Relaxed structures: ScSbSe2Te

Sheets with different numbers of (0001) layers were taken from layered ScSbSe2Te, stacked as in the bulk. Indices refer to the conventional cell of the ordered crystal (R3m). Each sheet stands free in vacuum, and its atoms and in-plane lattice relaxed.

ScSbSe2Te (R3m), relaxed in LDA (CP2K):
{"group": "R3m", "cell": {"a": 3.959, "c": 28.39}, "sites": [["Sb", "3a", 0, 0, 0.393], ["Sc", "3a", 0, 0, 0.6002], ["Se", "3a", 0, 0, 0.7801], ["Se", "3a", 0, 0, 0.9882], ["Te", "3a", 0, 0, 0.2093]]}

A sheet of ScSbSe2Te (R3m), 1 layer, relaxed in LDA (CP2K):
5
Lattice="3.9579 0 0 -1.979 3.4277 0 0 0 19.8062" pbc="T T F"
Se 1.979 1.143 6.558
Sb 0 2.285 8.084
Se 0 0 10.028
Sc 1.979 1.143 11.642
Te 0 2.285 13.234

A sheet of ScSbSe2Te (R3m), 2 layers, relaxed in LDA (CP2K):
10
Lattice="3.9609 0 0 -1.9805 3.4303 0 0 0 29.3449" pbc="T T F"
Se 1.98 1.143 6.559
Sb 0 2.287 8.077
Se 0 0 10.033
Sc 1.98 1.143 11.627
Te 0 2.287 13.235
Se 0 0 16.09
Sb 1.98 1.143 17.624
Se 0 2.287 19.578
Sc 0 0 21.184
Te 1.98 1.143 22.778

A sheet of ScSbSe2Te (R3m), 3 layers, relaxed in LDA (CP2K):
15
Lattice="3.9579 0 0 -1.979 3.4277 0 0 0 38.8836" pbc="T T F"
Se 1.979 1.143 6.576
Sb 0 2.285 8.089
Se 0 0 10.056
Sc 1.979 1.143 11.641
Te 0 2.285 13.258
Se 0 0 16.073
Sb 1.979 1.143 17.602
Se 0 2.285 19.589
Sc 0 0 21.167
Te 1.979 1.143 22.786
Se 0 2.285 25.601
Sb 0 0 27.133
Se 1.979 1.143 29.121
Sc 0 2.285 30.703
Te 0 0 32.322
